Relaxed structures: HfO2

In HfO2, one O atom in 16 (4-fold site) was replaced by H or F. All runs used one cell of 24 atoms, in which the atoms and the lattice relaxed.

HfO2 (Pca21), relaxed in r2SCAN+D3(BJ):
{"group": "Pca2_1", "cell": {"a": 5.233, "b": 5.02, "c": 5.047}, "sites": [["Hf", "4a", 0.0325, 0.2327, 0.9996], ["O", "4a", 0.132, 0.4287, 0.3619], ["O", "4a", 0.2335, 0.9601, 0.7498]]}

H substituting for O (4-fold site) in HfO2 (Pca21), 1 in 16, spin-polarized, relaxed in r2SCAN:
24
Lattice="-0.0302 5.0172 5.0001 0.0573 -5.0703 5.0526 5.2891 -5.0894 0.0402" pbc="T T T"
O 4.025 -4.887 1.294
O 3.353 -2.203 1.86
Hf 5.116 -6.244 2.503
Hf 2.433 -3.896 2.592
O 1.231 -0.25 3.749
O 3.88 -4.884 3.82
O 1.95 2.089 4.326
O 4.647 -7.238 4.361
O 1.971 -2.981 4.393
O 4.612 -2.172 4.393
Hf 0.146 -3.838 5.04
Hf 0.171 1.176 5.014
Hf 2.912 -6.305 5.092
Hf 2.791 -1.214 5.058
O 1.429 -5.258 6.19
O 4.08 -4.896 6.337
O 1.384 -0.248 6.326
O 0.719 2.204 6.768
O 0.734 -2.914 6.892
O 3.349 -2.235 6.856
Hf 2.484 -3.934 7.533
Hf 5.143 -6.264 7.621
O 3.892 -4.932 8.85
H 1.44 -0.497 8.776

H substituting for O (4-fold site) in HfO2 (Pca21), 1 in 16, spin-polarized, relaxed in PBEsol:
24
Lattice="-0.0213 5.0012 4.9907 0.0501 -5.0526 5.0417 5.2617 -5.0642 0.0404" pbc="T T T"
O 1.371 -0.199 1.155
O 4.006 -4.863 1.293
O 3.339 -2.187 1.848
Hf 5.09 -6.219 2.502
Hf 2.428 -3.88 2.576
O 3.857 -4.874 3.815
O 1.234 -0.25 3.755
O 1.936 2.102 4.3
O 4.628 -7.218 4.353
O 1.972 -2.976 4.38
O 4.592 -2.165 4.376
Hf 0.165 -3.852 5.018
Hf 2.785 -1.209 5.046
Hf 0.176 1.167 5.003
Hf 2.9 -6.284 5.08
O 4.06 -4.87 6.327
O 1.385 -0.259 6.328
O 3.34 -2.222 6.841
O 0.726 2.189 6.751
O 0.73 -2.913 6.862
Hf 2.473 -3.92 7.514
Hf 5.112 -6.245 7.595
O 3.881 -4.909 8.834
H 1.334 -0.355 8.799

H substituting for O (4-fold site) in HfO2 (Pca21), 1 in 16, spin-polarized, relaxed in r2SCAN+D3(BJ):
24
Lattice="-0.0317 5.0053 4.9855 0.0566 -5.0585 5.0381 5.2782 -5.078 0.0391" pbc="T T T"
O 4.008 -4.87 1.288
O 3.342 -2.194 1.859
Hf 5.104 -6.228 2.49
Hf 2.427 -3.89 2.581
O 1.233 -0.255 3.735
O 3.878 -4.867 3.807
O 1.948 2.079 4.318
O 4.642 -7.215 4.351
O 1.97 -2.982 4.386
O 4.607 -2.159 4.388
Hf 0.142 -3.83 5.024
Hf 2.782 -1.212 5.039
Hf 0.17 1.171 4.997
Hf 2.906 -6.289 5.073
O 1.419 -5.251 6.167
O 4.067 -4.882 6.317
O 1.374 -0.251 6.305
O 3.335 -2.225 6.84
O 0.712 2.193 6.754
O 0.726 -2.913 6.879
Hf 2.477 -3.927 7.507
Hf 5.132 -6.249 7.599
H 1.448 -0.503 8.741
O 3.885 -4.916 8.821

F substituting for O (4-fold site) in HfO2 (Pca21), 1 in 16, relaxed in r2SCAN:
24
Lattice="0.0232 5.0222 5.0456 0.057 -5.0918 5.1146 5.2687 -5.0747 0.076" pbc="T T T"
O 4.05 -4.894 1.339
O 1.423 -0.203 1.268
O 3.403 -2.246 1.775
Hf 5.121 -6.241 2.601
Hf 2.507 -3.865 2.557
O 3.833 -4.928 3.859
O 1.247 -0.241 3.865
O 1.943 2.187 4.335
O 4.625 -7.258 4.425
O 1.963 -2.972 4.384
O 4.578 -2.233 4.368
Hf 2.831 -1.221 5.129
Hf 0.208 1.183 5.095
Hf 2.907 -6.296 5.171
Hf 0.192 -3.797 5.189
O 4.091 -4.925 6.412
O 1.44 -0.292 6.488
O 3.413 -2.269 6.912
O 0.781 2.157 6.871
O 0.764 -2.939 6.965
Hf 5.093 -6.306 7.68
Hf 2.536 -3.935 7.683
O 3.968 -4.914 8.966
F 1.282 -0.336 8.977

F substituting for O (4-fold site) in HfO2 (Pca21), 1 in 16, relaxed in PBEsol:
24
Lattice="0.0228 5.008 5.0305 0.0576 -5.0767 5.0985 5.2497 -5.0606 0.0757" pbc="T T T"
O 4.027 -4.876 1.341
O 1.41 -0.206 1.265
O 3.388 -2.239 1.766
Hf 2.496 -3.857 2.547
Hf 5.1 -6.222 2.586
O 3.831 -4.903 3.855
O 1.25 -0.248 3.854
O 1.938 2.171 4.324
O 4.615 -7.229 4.411
O 1.961 -2.97 4.374
O 4.563 -2.222 4.357
Hf 2.822 -1.216 5.106
Hf 0.207 1.173 5.073
Hf 2.899 -6.279 5.151
Hf 0.192 -3.788 5.168
O 4.068 -4.904 6.401
O 1.428 -0.292 6.463
O 0.777 2.148 6.85
O 0.76 -2.931 6.944
O 3.398 -2.256 6.891
Hf 5.07 -6.286 7.655
Hf 2.524 -3.926 7.655
O 3.963 -4.889 8.948
F 1.287 -0.344 8.948

F substituting for O (4-fold site) in HfO2 (Pca21), 1 in 16, relaxed in r2SCAN+D3(BJ):
24
Lattice="0.022 5.0121 5.0351 0.0562 -5.0779 5.1002 5.2561 -5.063 0.0731" pbc="T T T"
O 4.033 -4.878 1.334
O 1.412 -0.204 1.258
O 3.386 -2.233 1.778
Hf 2.499 -3.858 2.55
Hf 5.107 -6.226 2.589
O 3.833 -4.908 3.85
O 1.251 -0.245 3.85
O 1.939 2.177 4.328
O 4.617 -7.234 4.418
O 1.961 -2.968 4.376
O 4.569 -2.221 4.361
Hf 2.824 -1.216 5.112
Hf 0.206 1.177 5.079
Hf 2.9 -6.281 5.154
Hf 0.192 -3.793 5.17
O 4.075 -4.907 6.396
O 1.429 -0.289 6.462
O 0.757 -2.932 6.949
O 3.399 -2.255 6.9
O 0.774 2.151 6.858
Hf 5.079 -6.289 7.658
Hf 2.527 -3.925 7.66
O 3.965 -4.892 8.942
F 1.289 -0.34 8.946
